Sr2SnSb2 (P4/mbm)

The starting structure is a calculated one from the Alexandria database (agm003021077).

The geometry is from r2SCAN (our DFT code, 500 eV cutoff) under symmetry constraints. Single-point runs followed with the hybrid HSE06 (our DFT code) and the hybrid HSEsol+SOC (our DFT code). Values from PBEsol (our DFT code) follow a separate relaxation.

Computing times, on virtual CPUs of a shared AMD EPYC server
Method | k-points | One run
r2SCAN (our DFT code) | 4×4×7 | 76 s on 1 CPU
r2SCAN (VASP) | 4×4×7 | not given
PBEsol (our DFT code) | 4×4×7 | 41 s on 1 CPU
MS-B86bl (VASP) | 4×4×7 | not given
r2SCAN+SOC (our DFT code) | 4×4×7 | 72 s on 4 CPUs
HSE06 (our DFT code) | 4×4×7 | 59 s on 6 CPUs
HSEsol+SOC (our DFT code) | 4×4×7 | 7.4 min on 16 CPUs
One run is the wall time to compute the 10-atom cell from scratch, at fixed geometry with those k-points, plus any analysis of its bands, orbitals and charges, which differs between methods.

HSE06 tends to make a metal's bands too wide and its moments too large, so a GGA is often nearer to measurement. HSEsol+SOC tends to make a metal's bands too wide and its moments too large, so a GGA is often nearer to measurement. HSEsol is HSE06's screened hybrid on PBEsol in place of PBE. The density of states is a broadened average over interpolated bands, and can be 20% or more from the value at the Fermi level itself.

Property | Method and value
Formation energy (eV/atom) | r2SCAN gives −0.820, PBEsol gives −0.754
Volume per atom (Å³) | r2SCAN gives 32.82, PBEsol gives 31.44
Density of states at E_F (states/eV per atom) | r2SCAN gives 0.57, HSE06 gives 0.50, PBEsol gives 0.54, HSEsol+SOC gives 0.49
Highest phonon at Γ (cm⁻¹) | PBEsol gives 153

It has no band gap in r2SCAN, and the states at the Fermi level are mainly Sb p and Sn p. It has none in HSE06 or HSEsol+SOC either. With 5×5×9 k-points in place of 4×4×7, r2SCAN gives a density of states at E_F of 0.51 states/eV per atom.

At 0 K, PBEsol finds it unstable against strain.

Tetragonal, P4/mbm (No. 127), with a = 8.333 Å, c = 4.727 Å
Sr 4g (0.327, 0.173, 0)
Sn 2b (0, 0, 1/2)
Sb 4h (0.130, 0.370, 1/2)